Ta3VPt8Ni4 (I222)

Ta3VPt8Ni4 was modelled from TaPt2Ni (Pmmn; itself a constructed crystal) by relaxing it anew from a structure of space group I-4m2, then replacing 25% of the Ta by V in an ordered pattern.

Our DFT code relaxed the cell in r2SCAN, with our DFT code's soft PAW datasets, plane waves to 500 eV, Gaussian smearing of 0.1 eV. That geometry also served for the hybrid HSE06 (our DFT code). A copy was also relaxed with PBEsol (our DFT code) and the machine-learned potential MACE-MPA-0.

Computing times, on virtual CPUs of a shared AMD EPYC server
Method | k-points | One run
r2SCAN (our DFT code) | 7×7×7 | 2 min on 8 CPUs
r2SCAN (VASP) | 7×7×7 | not given
PBEsol (our DFT code) | 7×7×7 | 2.8 min on 4 CPUs
r2SCAN+rVV10 (our DFT code) | 7×7×7 | 2.3 min on 4 CPUs
HSE06 (our DFT code) | 7×7×7 | 6.9 min on 16 CPUs
MACE-MPA-0 | n/a | under 1 s on 1 CPU
PBEsol+DMFT (w2dynamics) | 8×8×8 | not given
One run is the wall time to compute the 16-atom cell from scratch, at fixed geometry with those k-points, plus any analysis of its bands, orbitals and charges, which differs between methods. DMFT's k-points and times are for primitive cells, which can have fewer atoms, and one run covers its bands and all the iterations of its loop.

r2SCAN tends to overstate a metal's moments. HSE06 tends to make a metal's bands too wide and its moments too large, so a GGA is often nearer to measurement. The density of states is a broadened average over interpolated bands, and can be 20% or more from the value at the Fermi level itself. The spins were started parallel, and another order may lie lower.

The crystal is orthorhombic, I222 (No. 23), with a = 5.393 Å, b = 7.879 Å, c = 10.774 Å. Its sites are Ni 8k (0.252, 0.251, 0.3758); V 2a (0, 0, 0); Ta 4j (1/2, 0, 0.2494), 2c (0, 0, 1/2); Pt 2d (0, 1/2, 0), 4i (0, 0, 0.2496), 2b (1/2, 0, 0), 8k (0.248, 0.249, 0.1239).

Formation energy (eV/atom): r2SCAN gives −0.582, PBEsol gives −0.571, MACE-MPA-0 gives −0.546
Spin moment per atom (μB): r2SCAN gives 0.07, HSE06 gives 0.23, PBEsol gives 0.01
Volume per atom (Å³): r2SCAN gives 14.31, PBEsol gives 14.09, MACE-MPA-0 gives 14.66
Bulk modulus (GPa): MACE-MPA-0 gives 260
Density of states within 0.4 eV of E_F (states/eV per atom): r2SCAN gives 0.57, HSE06 gives 0.36, PBEsol gives 0.62

It has no band gap in r2SCAN. It has none in HSE06 either. The hybrid HISS in our DFT code has no result, as its electronic state failed the program's own checks. Dynamical mean-field theory (PBEsol+DMFT in w2dynamics; U = 8.5 eV and J = 0.93 eV on Ni d; U = 4.9 eV and J = 0.64 eV on V d) describes the paramagnet at 600 K. Such results depend on U and J. The paramagnet is a Fermi liquid. It has a mass enhancement of 1.3 and no large unscreened d moment.

At 0 K, MACE-MPA-0 finds no imaginary vibration in a supercell of 32 atoms.